Computed properties of NbMoN2 (Imm2)

NbMoN2 was modelled from NbWN2 (Imm2; itself made from NbN by substitution) by replacing W by Mo.

How was it computed?
Structure relaxed by PBEsol in a DFT program. Relaxed separately: the machine-learned potential PET-OMat-S.

Computing times, on virtual CPUs of a shared Intel Xeon (Granite Rapids) server
Method | k-points | One run
PBEsol | 14×14×14 | 2.2 min on 1 CPU
r2SCAN | 14×14×14 | 93 s on 1 CPU
PET-OMat-S | n/a | under 1 s on 1 CPU
One run is the wall time to compute the 4-atom cell from scratch, at fixed geometry with those k-points, plus any analysis of its bands, orbitals and charges, which differs between methods.

The plasma energy is the unscreened one, from the bands' slopes on the Fermi surface, which was sampled on a fine grid of its own, and not on the k-mesh. It is not the plasmon's energy, which is shifted by transitions between bands. Among metals that have been measured, Drude fits to optical data mostly come within 10% of such values for simple and noble metals. They are up to about 40% lower for transition metals and their compounds, and lower still for strongly correlated ones. The mean over directions is a root mean square. The product ρλ of resistivity and mean free path follows from the Fermi surface alone, which was sampled on a fine grid of its own, and not on the k-mesh. It assumes one mean free path λ for all electrons, and gives neither ρ nor λ by itself. The smaller it is, the less resistivity a thin film's or wire's surfaces add. As a guide to real films it is rough: among metals that have been measured, fits to resistivity against thickness match it for some, and are larger for most, at times tenfold. The mean over directions is a harmonic one.

Where are the atoms?
The crystal is orthorhombic (Imm2). Its primitive cell in POSCAR format:
NbMoN2
1.0
-1.4494 2.8313 2.5002
1.4494 -2.8313 2.5002
1.4494 2.8313 -2.5002
N Nb Mo
2 1 1
Direct
0.916 0.6664 0.2496
0.4167 0.6664 0.7504
0.8322 0.3322 0.5
0.3351 0.3351 0

What does the calculation predict?
Property | PBEsol | PET-OMat-S
Formation energy (eV/atom) | −0.942 | −0.790
Volume per atom (Å³) | 10.26 | 10.61
Drude plasma energy (mean over directions), in eV | 4.96 | n/a
Resistivity times mean free path, ρλ (mean over directions), in 10⁻¹⁶ Ω m² | 10.8 | n/a

It has no band gap in PBEsol, and the states at the Fermi level are mainly Mo d and Nb d.

What is known of its stability?
At 0 K, PET-OMat-S finds no imaginary vibration in a supercell of 32 atoms.